Relaxed structures: TaNbC

One point defect at a time was put into TaNbC: Nb vacancy; Ta vacancy; Nb-on-Ta antisite. The perfect cell has 27 atoms. Its lattice was held, and the atoms relaxed.

A neutral Nb vacancy in TaNbC (P3m1), 27-atom cell, relaxed in PBE (VASP):
{"group": "R3m", "cell": {"a": 9.389, "c": 14.925}, "sites": [["C", "9b", 0.1033, 0.5516, 0.2186], ["C", "9b", 0.1095, 0.5547, 0.8887], ["C", "9b", 0.1097, 0.5548, 0.557], ["Nb", "3a", 0, 0, 0.3038], ["Nb", "3a", 0, 0, 0.9754], ["Nb", "18c", 0.0018, 0.3294, 0.6392], ["Ta", "9b", 0.2167, 0.1084, 0.8046], ["Ta", "9b", 0.2177, 0.1089, 0.4743], ["Ta", "9b", 0.2214, 0.4428, 0.8056]]}

A neutral Ta vacancy in TaNbC (P3m1), 27-atom cell, relaxed in PBE (VASP):
{"group": "R3m", "cell": {"a": 9.389, "c": 14.925}, "sites": [["C", "9b", 0.2179, 0.4358, 0.7806], ["C", "9b", 0.2213, 0.4427, 0.4425], ["C", "9b", 0.2215, 0.4431, 0.1105], ["Nb", "9b", 0.1083, 0.2167, 0.8626], ["Nb", "9b", 0.1088, 0.2175, 0.1927], ["Nb", "9b", 0.1097, 0.5549, 0.195], ["Ta", "3a", 0, 0, 0.3627], ["Ta", "3a", 0, 0, 0.692], ["Ta", "18c", 0.0048, 0.3366, 0.6944]]}

A neutral Nb-on-Ta antisite in TaNbC (P3m1), 27-atom cell, relaxed in PBE (VASP):
{"group": "R3m", "cell": {"a": 9.389, "c": 14.925}, "sites": [["C", "9b", 0.2218, 0.4437, 0.7777], ["C", "9b", 0.2221, 0.4443, 0.4441], ["C", "9b", 0.2222, 0.4444, 0.1107], ["Nb", "3a", 0, 0, 0.028], ["Nb", "9b", 0.111, 0.2221, 0.1951], ["Nb", "9b", 0.1111, 0.2221, 0.8618], ["Nb", "9b", 0.1111, 0.2222, 0.5285], ["Ta", "3a", 0, 0, 0.3607], ["Ta", "3a", 0, 0, 0.694], ["Ta", "18c", 0.0001, 0.3334, 0.3606]]}
